Relaxed structures: Pd4Ag

Films of Pd4Ag with (001) faces were cut to different thicknesses. Each has the bulk's composition, and bare surfaces. Indices refer to the conventional cell of the ordered crystal (Immm). On the cubic axes of the simpler crystal in which Pd and Ag aren't told apart, (001) is of the type {110}. The in-plane lattice was held at the bulk's, and all atoms relaxed.

Pd4Ag (Immm), relaxed in r2SCAN:
{"group": "Immm", "cell": {"a": 2.779, "b": 3.964, "c": 13.937}, "sites": [["Ag", "2a", 0, 0, 0], ["Pd", "4i", 0, 0, 0.2013], ["Pd", "4i", 0, 0, 0.398]]}

Pd4Ag (Immm), relaxed in PBEsol:
{"group": "Immm", "cell": {"a": 2.757, "b": 3.915, "c": 13.835}, "sites": [["Ag", "2a", 0, 0, 0], ["Pd", "4i", 0, 0, 0.2012], ["Pd", "4i", 0, 0, 0.398]]}

The (001) surface of Pd4Ag (Immm), 6.9 Å film, relaxed in r2SCAN:
5
Lattice="2.7812 0.0001 0 -0.0001 3.9572 0 0 0 18.5705" pbc="T T F"
Pd 1.391 1.979 6.578
Pd 0 0 7.756
Ag 1.391 1.979 9.285
Pd 0 0 10.814
Pd 1.391 1.979 11.993

The (001) surface of Pd4Ag (Immm), 6.9 Å film, relaxed in PBEsol:
5
Lattice="2.7574 0.0001 0 -0.0001 3.9135 0 0 0 18.5705" pbc="T T F"
Pd 1.379 1.957 6.599
Pd 0 0 7.783
Ag 1.379 1.957 9.285
Pd 0 0 10.787
Pd 1.379 1.957 11.972

The (001) surface of Pd4Ag (Immm), 13.8 Å film, relaxed in r2SCAN:
10
Lattice="2.7812 0.0001 0 -0.0001 3.9572 0 0 0 25.4907" pbc="T T F"
Pd 1.391 1.979 6.556
Pd 0 0 7.749
Ag 1.391 1.979 9.268
Pd 0 0 10.675
Pd 1.391 1.979 12.068
Pd 0 0 13.422
Pd 1.391 1.979 14.816
Ag 0 0 16.222
Pd 1.391 1.979 17.742
Pd 0 0 18.934

The (001) surface of Pd4Ag (Immm), 13.8 Å film, relaxed in PBEsol:
10
Lattice="2.7574 0.0001 0 -0.0001 3.9135 0 0 0 25.4907" pbc="T T F"
Pd 1.379 1.957 6.602
Pd 0 0 7.792
Ag 1.379 1.957 9.294
Pd 0 0 10.691
Pd 1.379 1.957 12.07
Pd 0 0 13.42
Pd 1.379 1.957 14.799
Ag 0 0 16.196
Pd 1.379 1.957 17.699
Pd 0 0 18.889

The (001) surface of Pd4Ag (Immm), 20.8 Å film, relaxed in r2SCAN:
15
Lattice="2.7812 0.0001 0 -0.0001 3.9572 0 0 0 32.4108" pbc="T T F"
Pd 1.391 1.979 6.534
Pd 0 0 7.728
Ag 1.391 1.979 9.246
Pd 0 0 10.655
Pd 1.391 1.979 12.047
Pd 0 0 13.4
Pd 1.391 1.979 14.788
Ag 0 0 16.205
Pd 1.391 1.979 17.623
Pd 0 0 19.011
Pd 1.391 1.979 20.364
Pd 0 0 21.755
Ag 1.391 1.979 23.165
Pd 0 0 24.683
Pd 1.391 1.979 25.877

The (001) surface of Pd4Ag (Immm), 20.8 Å film, relaxed in PBEsol:
15
Lattice="2.7574 0.0001 0 -0.0001 3.9135 0 0 0 32.4108" pbc="T T F"
Pd 1.379 1.957 6.607
Pd 0 0 7.797
Ag 1.379 1.957 9.299
Pd 0 0 10.697
Pd 1.379 1.957 12.076
Pd 0 0 13.424
Pd 1.379 1.957 14.797
Ag 0 0 16.205
Pd 1.379 1.957 17.614
Pd 0 0 18.986
Pd 1.379 1.957 20.335
Pd 0 0 21.714
Ag 1.379 1.957 23.112
Pd 0 0 24.614
Pd 1.379 1.957 25.804
